Relaxed structures: CaFe2PAs

In CaFe2PAs, every Fe atom was replaced by Cr, Mn, Co or Ru. Each began in the structure of CaFe2PAs, and the atoms and the lattice relaxed within its symmetry.

CaRu2PAs (I4mm), held on the lattice of CaFe2PAs, relaxed in PBEsol (VASP):
{"group": "I4mm", "cell": {"a": 3.856, "c": 9.979}, "sites": [["As", "2a", 0, 0, 0.1181], ["Ca", "2a", 0, 0, 0.4981], ["P", "2a", 0, 0, 0.8709], ["Ru", "4b", 0, 0.5, 0.2565]]}
